Computed properties of La3PSe2 (P-3m1)

La3PSe2 was modelled from La3AsSe2 (P-3m1) by replacing As by P.

Method
The geometry is from r2SCAN (our DFT code, 500 eV cutoff) under symmetry constraints. Values from PBEsol (our DFT code) follow a separate relaxation.

Computing times, on virtual CPUs of a shared AMD EPYC server
Method | k-points | One run
r2SCAN (our DFT code) | 10×10×4 | 43 s on 1 CPU
PBEsol (our DFT code) | 10×10×4 | 29 s on 1 CPU
HSE06 (our DFT code) | 8×8×3 | 43 s on 4 CPUs
HSE12s (our DFT code) | 8×8×3 | 44 s on 4 CPUs
One run is the wall time to compute the 6-atom cell from scratch, at fixed geometry with those k-points, plus any analysis of its bands, orbitals and charges, which differs between methods.

The formation energy's elemental references include orthorhombic P. The plasma energy is the unscreened one, from the bands' slopes on the Fermi surface, which was sampled on a fine grid of its own, and not on the k-mesh. It is not the plasmon's energy, which is shifted by transitions between bands. Among metals that have been measured, Drude fits to optical data mostly come within 10% of such values for simple and noble metals. They are up to about 40% lower for transition metals and their compounds, and lower still for strongly correlated ones. The mean over directions is a root mean square. The resistivity is only the part that phonons cause in a perfect, ordered crystal, by the Boltzmann equation with harmonic phonons and no thermal expansion. In tests, half of 74 compounds measured 1.1 to 2 times r2SCAN's value, or 1.2 to 2.1 times PBEsol's, in part from their defects. A quarter measured more, carbides often several times as much, and a few about a third less than was computed. The mean over directions is the inverse of the mean conductivity, and is near a polycrystal's value.

Properties
Formation energy (eV/atom): r2SCAN gives −2.167, PBEsol gives −1.922
Volume per atom (Å³): r2SCAN gives 28.28, PBEsol gives 27.08
Resistivity from phonons at 300 K (mean over directions), in μΩ cm: r2SCAN gives 20.9, PBEsol gives 17.8
Drude plasma energy (mean over directions), in eV: r2SCAN gives 4.66, PBEsol gives 4.78

It has no band gap in r2SCAN. It has none in HSE06 or HSE12s either. r2SCAN+D3(BJ) in the program GPAW has no result, as it didn't converge within the allowed steps.

Stability
At 0 K, r2SCAN finds no imaginary vibration in a supercell of 192 atoms.

Structure
The crystal is trigonal (P-3m1). Its primitive cell in JSON:
{"lattice_angstrom": [[4.2992, 0.0, 0.0], [-2.1496, 3.7232, 0.0], [0.0, 0.0, 10.6003]], "species": ["P", "Se", "Se", "La", "La", "La"], "fractional": [[0.0, 0.0, 0.5], [0.3333, 0.6667, 0.8327], [0.6667, 0.3333, 0.1673], [0.0, 0.0, 0.0], [0.3333, 0.6667, 0.3448], [0.6667, 0.3333, 0.6552]]}